Relaxed structures: LaNiSi

Biaxial strain was applied to LaNiSi in the (001) plane. Positive strain is tensile. Indices refer to the conventional cell of the ordered crystal (I41md). The atoms and the rest of the lattice relaxed, so that the only stress is the imposed one.

LaNiSi (I41md), -1% biaxial strain in the (001) plane, relaxed in LDA:
{"group": "I4_1md", "cell": {"a": 4.072, "c": 13.769}, "sites": [["La", "4a", 0, 0, 0.4986], ["Ni", "4a", 0, 0, 0.087], ["Si", "4a", 0, 0, 0.9181]]}

LaNiSi (I41md), -2% biaxial strain in the (001) plane, relaxed in LDA:
{"group": "I4_1md", "cell": {"a": 4.031, "c": 13.914}, "sites": [["La", "4a", 0, 0, 0.4997], ["Ni", "4a", 0, 0, 0.0859], ["Si", "4a", 0, 0, 0.9181]]}

LaNiSi (I41md), -3% biaxial strain in the (001) plane, relaxed in LDA:
{"group": "I4_1md", "cell": {"a": 3.99, "c": 14.08}, "sites": [["La", "4a", 0, 0, 0.5009], ["Ni", "4a", 0, 0, 0.0848], ["Si", "4a", 0, 0, 0.918]]}

LaNiSi (I41md), -3% biaxial strain in the (001) plane, other dimensions held, relaxed in LDA:
{"group": "I4_1md", "cell": {"a": 3.99, "c": 13.633}, "sites": [["La", "4a", 0, 0, 0.4993], ["Ni", "4a", 0, 0, 0.0864], ["Si", "4a", 0, 0, 0.9181]]}
